Monoclinic Be5CoO6 from first principles

Be5CoO6 was modelled from Be5ZnO6 (Cm; itself made from BeO by substitution) by replacing Zn by Co.

How was it computed?
Structure relaxed by LDA in a DFT program. Also run on that structure: r2SCAN. Relaxed separately: the machine-learned potential MACE-MPA-0.

Computing times, on virtual CPUs of a shared Intel Xeon (Granite Rapids) server
Method | k-points | One run
LDA | 9×9×4 | 3 min on 1 CPU
r2SCAN | 9×9×4 | 3.2 min on 2 CPUs
HSEsol | 5×5×2 | 3.5 min on 2 CPUs
MACE-MPA-0 | n/a | under 1 s on 1 CPU
One run is the wall time to compute the 12-atom cell from scratch, at fixed geometry with those k-points, plus any analysis of its bands, orbitals and charges, which differs between methods.

Bulk Be5CoO6 was computed with parallel spins. At its relaxed geometry under LDA, the lower of two antiparallel starts ends about 65 meV per magnetic atom lower, so the moment, gap and stability given are not the ground state's.

What does the calculation predict?
Band gap (eV): LDA gives 0.00, r2SCAN gives 1.25
Formation energy (eV/atom): LDA gives −2.603
Spin moment per atom (μB): LDA gives 0.25, r2SCAN gives 0.25
Volume per atom (Å³): LDA gives 7.31, MACE-MPA-0 gives 7.85

It has no band gap in LDA.

What is known of its stability?
At 0 K, MACE-MPA-0 finds no imaginary vibration in a supercell of 48 atoms.

Where are the atoms?
{"space_group": "Cm (No. 8)", "abc_angstrom": [10.129, 2.702, 6.647], "angles": [90, 105.2, 90], "sites": [["Be", "2a", 0.4474, 0, 0.8971], ["Be", "2a", 0.3933, 0, 0.2663], ["Be", "2a", 0.1087, 0, 0.2133], ["Be", "2a", 0.0533, 0, 0.6212], ["Be", "2a", 0.7205, 0, 0.9512], ["O", "2a", 0.3197, 0, 0.0104], ["O", "2a", 0.2613, 0, 0.3553], ["O", "2a", 0.9893, 0, 0.3513], ["O", "2a", 0.9421, 0, 0.7611], ["O", "2a", 0.6393, 0, 0.7001], ["O", "2a", 0.5938, 0, 0.0712], ["Co", "2a", 0.7764, 0, 0.5566]]}